Relaxed structures: GdSeS

Shear strain was applied to GdSeS between [100] and [001]. The strain is the decrease of the right angle between them, in hundredths of a radian. Indices refer to the conventional cell of the ordered crystal (P4/nmm). Only the atoms relaxed in the strained cells.

GdSeS (P4/nmm), +1.12% shear strain between [100] and [001], spin-polarized, relaxed in PBE (VASP):
{"group": "P2_1/m", "cell": {"a": 4.002, "b": 4.002, "c": 8.223, "beta": 90.64}, "sites": [["Gd", "2e", 0.25, 0.75, 0.7111], ["S", "2e", 0.25, 0.75, 0.3674], ["Se", "2e", 0.2498, 0.25, 0]]}

GdSeS (P4/nmm), +2.25% shear strain between [100] and [001], spin-polarized, relaxed in PBE (VASP):
{"group": "P2_1/m", "cell": {"a": 4.003, "b": 4.002, "c": 8.223, "beta": 91.29}, "sites": [["Gd", "2e", 0.2499, 0.75, 0.7111], ["S", "2e", 0.2499, 0.75, 0.3674], ["Se", "2e", 0.2497, 0.25, 0.9999]]}

GdSeS (P4/nmm), +3.38% shear strain between [100] and [001], spin-polarized, relaxed in PBE (VASP):
{"group": "P2_1/m", "cell": {"a": 4.003, "b": 4.002, "c": 8.224, "beta": 91.94}, "sites": [["Gd", "2e", 0.2497, 0.75, 0.711], ["S", "2e", 0.2499, 0.75, 0.3675], ["Se", "2e", 0.2495, 0.25, 0.9999]]}
